Relaxed structures: Ni5Al3

In Ni5Al3, every Ni atom was replaced by Ru or Au. Each began in the structure of Ni5Al3, and the atoms and the lattice relaxed within its symmetry.

Ni5Al3 (Cmmm), relaxed in SG4 (VASP):
{"group": "Cmmm", "cell": {"a": 6.581, "b": 7.398, "c": 3.726}, "sites": [["Al", "2b", 0, 0.5, 0], ["Al", "4j", 0, 0.2206, 0.5], ["Ni", "2a", 0, 0, 0], ["Ni", "4e", 0.25, 0.25, 0], ["Ni", "4h", 0.2241, 0.5, 0.5]]}

Au5Al3 (Cmmm), unstable to distortion according to a learned potential, relaxed in SG4 (VASP):
{"group": "Cmmm", "cell": {"a": 6.893, "b": 8.621, "c": 4.345}, "sites": [["Al", "2b", 0, 0.5, 0], ["Al", "4j", 0, 0.2192, 0.5], ["Au", "2a", 0, 0, 0], ["Au", "4e", 0.25, 0.25, 0], ["Au", "4h", 0.2087, 0.5, 0.5]]}

Ru5Al3 (Cmmm), held on the lattice of Ni5Al3, relaxed in r2SCAN (VASP):
{"group": "Cmmm", "cell": {"a": 6.563, "b": 7.401, "c": 3.732}, "sites": [["Al", "2b", 0, 0.5, 0], ["Al", "4j", 0, 0.2406, 0.5], ["Ru", "2a", 0, 0, 0], ["Ru", "4e", 0.25, 0.25, 0], ["Ru", "4h", 0.2328, 0.5, 0.5]]}

Ru5Al3 (Cmmm), held on the lattice of Ni5Al3, relaxed in PBEsol (VASP):
{"group": "Cmmm", "cell": {"a": 6.573, "b": 7.393, "c": 3.724}, "sites": [["Al", "2b", 0, 0.5, 0], ["Al", "4j", 0, 0.2402, 0.5], ["Ru", "2a", 0, 0, 0], ["Ru", "4e", 0.25, 0.25, 0], ["Ru", "4h", 0.2335, 0.5, 0.5]]}
